NiAu2AgIn (P3m1)

NiAu2AgIn was modelled from CoAu2AgIn (P3m1; itself made from Au3In2 by substitution) by replacing Co by Ni.

Method
The geometry is from r2SCAN (our DFT code, 500 eV cutoff) under symmetry constraints. Values from PBEsol (our DFT code) and the machine-learned potential PET-OMat-S follow a separate relaxation.

Computing times, on virtual CPUs of a shared AMD EPYC server
Method | k-points | One run
r2SCAN (our DFT code) | 11×11×7 | 90 s on 1 CPU
PBEsol (our DFT code) | 11×11×7 | 56 s on 1 CPU
TM (VASP) | 11×11×7 | not given
r2SCAN+rVV10 (our DFT code) | 11×11×7 | 47 s on 1 CPU
PET-OMat-S | n/a | under 1 s on 1 CPU
PBEsol+DMFT (w2dynamics) | 12×12×8 | not given
One run is the wall time to compute the 5-atom cell from scratch, at fixed geometry with those k-points, plus any analysis of its bands, orbitals and charges, which differs between methods. DMFT's k-points and times are for primitive cells, which can have fewer atoms, and one run covers its bands and all the iterations of its loop.

The properties listed below are for a state with no moment on Ni. The density of states is a broadened average over interpolated bands, and can be 20% or more from the value at the Fermi level itself.

Structure
data_NiAu2AgIn
_symmetry_space_group_name_H-M 'P3m1'
_symmetry_Int_Tables_number 156
_cell_length_a 4.366
_cell_length_b 4.366
_cell_length_c 5.545
_cell_angle_alpha 90
_cell_angle_beta 90
_cell_angle_gamma 120
loop_
_atom_site_label
_atom_site_fract_x
_atom_site_fract_y
_atom_site_fract_z
Ni1 0.3333 0.6667 0.863
Ag1 0.3333 0.6667 0.377
In1 0 0 0.6543
Au1 0 0 0.1609
Au2 0.6667 0.3333 0.9447

Stability
At 0 K, r2SCAN finds no imaginary vibration at the zone centre, though PET-OMat-S finds almost no stiffness against one strain.

Properties
Formation energy (eV/atom): r2SCAN gives 0.005, PBEsol gives 0.019, PET-OMat-S gives −0.008
Volume per atom (Å³): r2SCAN gives 18.31, PBEsol gives 17.87, PET-OMat-S gives 18.89
Bulk modulus (GPa): PBEsol gives 124
Density of states at E_F (states/eV per atom): r2SCAN gives 0.47, PBEsol gives 0.49
Shear modulus (GPa): PBEsol gives 17
Debye temperature from elasticity (K): PBEsol gives 151
Highest phonon at Γ (cm⁻¹): r2SCAN gives 194, PBEsol gives 204, PET-OMat-S gives 184

It has no band gap in r2SCAN, and the states at the Fermi level are mainly Ni d and In p. Dynamical mean-field theory (PBEsol+DMFT in w2dynamics; U = 8.5 eV and J = 0.93 eV on Ni d) describes the paramagnet at 600 K. Such results depend on U and J. The paramagnet is a Fermi liquid. It has a mass enhancement of 1.3 and no large unscreened d moment.